Computed properties of IrNiPb4 (P4/mmm)

This crystal was derived from IrNiSn4 (P4/mmm) by replacing Sn by Pb.

Our DFT code relaxed the cell in r2SCAN, with our DFT code's soft PAW datasets, plane waves to 500 eV, Gaussian smearing of 0.1 eV. A copy was also relaxed with the hybrid HSE06 (our DFT code) and PBEsol (our DFT code).

Computing times, on virtual CPUs of a shared AMD EPYC server
Method | k-points | One run
r2SCAN (our DFT code) | 9×9×7 | 52 s on 1 CPU
r2SCAN (VASP) | 9×9×7 | not given
PBEsol (our DFT code) | 9×9×7 | 42 s on 1 CPU
r2SCAN (our DFT code, second run) | 9×9×7 | 33 s on 1 CPU
OFR2 (VASP) | 9×9×7 | not given
HSE06 (our DFT code) | 7×7×6 | 94 s on 6 CPUs
HISS (our DFT code) | 7×7×6 | 43 s on 6 CPUs
PBEsol+DMFT (w2dynamics) | 8×8×6 | not given
One run is the wall time to compute the 6-atom cell from scratch, at fixed geometry with those k-points, plus any analysis of its bands, orbitals and charges, which differs between methods. DMFT's k-points and times are for primitive cells, which can have fewer atoms, and one run covers its bands and all the iterations of its loop.

The properties listed below are for a state with no moment on Ni. HSE06 tends to make a metal's bands too wide and its moments too large, so a GGA is often nearer to measurement. The density of states is a broadened average over interpolated bands, and can be 20% or more from the value at the Fermi level itself.

data_IrNiPb4
_symmetry_space_group_name_H-M 'P4/mmm'
_symmetry_Int_Tables_number 123
_cell_length_a 4.655
_cell_length_b 4.655
_cell_length_c 6.581
_cell_angle_alpha 90
_cell_angle_beta 90
_cell_angle_gamma 90
loop_
_atom_site_label
_atom_site_fract_x
_atom_site_fract_y
_atom_site_fract_z
Ni1 0 0 0
Pb1 0 0.5 0.2455
Ir1 0.5 0.5 0.5

At 0 K, r2SCAN finds no imaginary vibration at the zone centre, though the machine-learned potential PET-OMat-S finds a vibration that is very soft or unstable. In r2SCAN it is unstable against its elements.

Property | Method and value
Formation energy (eV/atom) | r2SCAN gives 0.108, HSE06 gives 0.086, PBEsol gives 0.155
Volume per atom (Å³) | r2SCAN gives 23.77, HSE06 gives 23.54, PBEsol gives 23.31
Bulk modulus (GPa) | HSE06 gives 81, PBEsol gives 84
Density of states at E_F (states/eV per atom) | r2SCAN gives 0.44, HSE06 gives 0.39, PBEsol gives 0.46
Shear modulus (GPa) | HSE06 gives 22, PBEsol gives 24
Debye temperature from elasticity (K) | HSE06 gives 154, PBEsol gives 160

It has no band gap in r2SCAN. It has none in HSE06 or HISS either. Local-orbital PBEsol in the program CP2K disagrees on the formation energy, giving 0.281 eV/atom. Dynamical mean-field theory (PBEsol+DMFT in w2dynamics; U = 8.5 eV and J = 0.93 eV on Ni d) describes the paramagnet at 600 K. Such results depend on U and J. The paramagnet is a Fermi liquid. It has a mass enhancement of 1.1 and no large unscreened d moment.